Relaxed structures: AlF3

One point defect at a time was put into AlF3: F vacancy; F interstitial; Li interstitial. The perfect cell has 32 atoms. Its lattice was held, and the atoms relaxed.

A neutral F vacancy in AlF3 (Pm-3m), 32-atom cell, spin-polarized, relaxed in r2SCAN (VASP):
{"group": "P4/mmm", "cell": {"a": 7.184, "c": 7.184}, "sites": [["Al", "2g", 0, 0, 0.2459], ["Al", "2h", 0.5, 0.5, 0.25], ["Al", "4i", 0, 0.5, 0.2494], ["F", "1b", 0, 0, 0.5], ["F", "1c", 0.5, 0.5, 0], ["F", "1d", 0.5, 0.5, 0.5], ["F", "2e", 0, 0.5, 0.5], ["F", "2f", 0, 0.5, 0], ["F", "8s", 0, 0.2498, 0.2464], ["F", "8t", 0.25, 0.5, 0.2504]]}

A neutral F interstitial in AlF3 (Pm-3m), 32-atom cell, spin-polarized, relaxed in r2SCAN (VASP):
{"group": "Pm-3m", "cell": {"a": 7.184}, "sites": [["Al", "8g", 0.2503, 0.2503, 0.2503], ["F", "1a", 0, 0, 0], ["F", "12i", 0, 0.2528, 0.2528], ["F", "12j", 0.2506, 0.2506, 0.5]]}

A neutral Li interstitial in AlF3 (Pm-3m), 32-atom cell, spin-polarized, relaxed in r2SCAN (VASP):
{"group": "Pm-3m", "cell": {"a": 7.184}, "sites": [["Al", "8g", 0.2521, 0.2521, 0.2521], ["F", "12i", 0, 0.2441, 0.2441], ["F", "12j", 0.2483, 0.2483, 0.5], ["Li", "1a", 0, 0, 0]]}

A neutral Li interstitial in AlF3 (Pm-3m), 32-atom cell, spin-polarized, relaxed in PBEsol (VASP):
{"group": "Pm-3m", "cell": {"a": 7.216}, "sites": [["Al", "8g", 0.2521, 0.2521, 0.2521], ["F", "12i", 0, 0.2443, 0.2443], ["F", "12j", 0.2485, 0.2485, 0.5], ["Li", "1a", 0, 0, 0]]}
